CrFe4Ni (F-43m)

This crystal was derived from NbFe4Pd (F-43m) by replacing Nb by Zr, then replacing Zr by Cr, then replacing Pd by Ni.

How was it computed?
Structure relaxed by r2SCAN in a DFT program. Relaxed separately: the hybrid HSEsol and the machine-learned potential PET-OMat-S.

Computing times, on virtual CPUs of a shared AMD EPYC server
Method | k-points | One run
r2SCAN | 10×10×10 | 92 s on 1 CPU
r2SCAN+rVV10 | 10×10×10 | 72 s on 1 CPU
HSEsol | 8×8×8 | 55 s on 12 CPUs
PET-OMat-S | n/a | under 1 s on 1 CPU
PBEsol+DMFT (w2dynamics) | 16×16×16 | not given
One run is the wall time to compute the 6-atom cell from scratch, at fixed geometry with those k-points, plus any analysis of its bands, orbitals and charges, which differs between methods. DMFT's k-points and times are for primitive cells, which can have fewer atoms, and one run covers its bands and all the iterations of its loop.

r2SCAN tends to overstate a metal's moments. HSEsol tends to make a metal's bands too wide and its moments too large, so a GGA is often nearer to measurement. HSEsol is HSE06's screened hybrid on PBEsol in place of PBE. The density of states is a broadened average over interpolated bands, and can be 20% or more from the value at the Fermi level itself. The spins were started parallel, and another order may lie lower.

Where are the atoms?
The crystal is cubic (F-43m). Its primitive cell in fractional coordinates:
a, b, c = 4.772, 4.772, 4.772 Å; α, β, γ = 60°, 60°, 60°
Fe 0.3745 0.8765 0.3745
Fe 0.3745 0.3745 0.8765
Fe 0.3745 0.3745 0.3745
Fe 0.8765 0.3745 0.3745
Cr 0 0 0
Ni 0.75 0.75 0.75

What does the calculation predict?
Property | Method and value
Formation energy (eV/atom) | r2SCAN gives 0.366, PET-OMat-S gives 0.122
Spin moment per atom (μB) | r2SCAN gives 2.56, HSEsol gives 2.73
Volume per atom (Å³) | r2SCAN gives 12.81, HSEsol gives 12.95, PET-OMat-S gives 11.70
Bulk modulus (GPa) | PET-OMat-S gives 134
Density of states at E_F (states/eV per atom) | r2SCAN gives 0.77, HSEsol gives 0.23
Highest phonon at Γ (cm⁻¹) | r2SCAN gives 434, PET-OMat-S gives 417

It has no band gap in r2SCAN, and the states at the Fermi level are mainly Fe d and Cr d. It has none in HSEsol either. Dynamical mean-field theory (PBEsol+DMFT in w2dynamics; U = 4.5 eV and J = 0.7 eV on Cr d; U = 6.6 eV and J = 0.82 eV on Fe d; U = 8.5 eV and J = 0.93 eV on Ni d) describes the paramagnet at 600 K. Such results depend on U and J. The paramagnet is a bad metal, in which d electrons of Fe and Cr scatter too strongly to form quasiparticles, so it has no mass enhancement. It has unscreened d moments of up to 3.8 μB.

What is known of its stability?
At 0 K, r2SCAN finds no imaginary vibration at the zone centre. In r2SCAN it is unstable against its elements.